Relaxed structures: Sr3Mg3Ga8

One point defect at a time was put into Sr3Mg3Ga8: Sr vacancy (site 1 of 2); Mg-on-Sr antisite (site 1 of 2). The perfect cell has 28 atoms. Its lattice was held, and the atoms relaxed.

A neutral Sr vacancy (site 1 of 2) in Sr3Mg3Ga8 (C2/m), 28-atom cell, relaxed in r2SCAN:
{"group": "C2/m", "cell": {"a": 14.521, "b": 10.015, "c": 8.951, "beta": 107.95}, "sites": [["Ga", "8j", 0.146, 0.2711, 0.573], ["Ga", "8j", 0.1472, 0.2678, 0.0735], ["Ga", "8j", 0.1671, 0.1325, 0.8344], ["Ga", "8j", 0.1678, 0.1335, 0.3328], ["Mg", "2b", 0, 0.5, 0], ["Mg", "2d", 0, 0.5, 0.5], ["Mg", "8j", 0.0002, 0.2877, 0.7577], ["Sr", "2c", 0, 0, 0.5], ["Sr", "4i", 0.1992, 0.5, 0.349], ["Sr", "4i", 0.2009, 0.5, 0.851]]}

A neutral Sr vacancy (site 1 of 2) in Sr3Mg3Ga8 (C2/m), 28-atom cell, relaxed in PBEsol:
{"group": "C2/m", "cell": {"a": 14.417, "b": 9.921, "c": 8.901, "beta": 107.98}, "sites": [["Ga", "8j", 0.146, 0.2713, 0.5731], ["Ga", "8j", 0.1474, 0.2682, 0.0735], ["Ga", "8j", 0.1676, 0.132, 0.8345], ["Ga", "8j", 0.1683, 0.133, 0.3332], ["Mg", "2b", 0, 0.5, 0], ["Mg", "2d", 0, 0.5, 0.5], ["Mg", "8j", 0.0002, 0.2877, 0.7567], ["Sr", "2c", 0, 0, 0.5], ["Sr", "4i", 0.1989, 0.5, 0.3489], ["Sr", "4i", 0.2004, 0.5, 0.8507]]}

A neutral Mg-on-Sr antisite (site 1 of 2) in Sr3Mg3Ga8 (C2/m), 28-atom cell, relaxed in r2SCAN:
{"group": "C2/m", "cell": {"a": 14.521, "b": 10.015, "c": 8.951, "beta": 107.95}, "sites": [["Ga", "8j", 0.1436, 0.2695, 0.0716], ["Ga", "8j", 0.1446, 0.2728, 0.573], ["Ga", "8j", 0.1628, 0.1311, 0.8339], ["Ga", "8j", 0.1677, 0.1334, 0.3333], ["Mg", "2a", 0, 0, 0], ["Mg", "2b", 0, 0.5, 0], ["Mg", "2d", 0, 0.5, 0.5], ["Mg", "8j", 0.0012, 0.2892, 0.2464], ["Sr", "2c", 0, 0, 0.5], ["Sr", "4i", 0.2, 0.5, 0.8515], ["Sr", "4i", 0.2006, 0.5, 0.3481]]}

A neutral Mg-on-Sr antisite (site 1 of 2) in Sr3Mg3Ga8 (C2/m), 28-atom cell, relaxed in PBEsol:
{"group": "C2/m", "cell": {"a": 14.417, "b": 9.921, "c": 8.901, "beta": 107.98}, "sites": [["Ga", "8j", 0.1443, 0.2701, 0.0719], ["Ga", "8j", 0.1446, 0.273, 0.5727], ["Ga", "8j", 0.1644, 0.1314, 0.8339], ["Ga", "8j", 0.1681, 0.1332, 0.3336], ["Mg", "2a", 0, 0, 0], ["Mg", "2b", 0, 0.5, 0], ["Mg", "2d", 0, 0.5, 0.5], ["Mg", "8j", 0.001, 0.2893, 0.2467], ["Sr", "2c", 0, 0, 0.5], ["Sr", "4i", 0.1998, 0.5, 0.8513], ["Sr", "4i", 0.2002, 0.5, 0.3484]]}
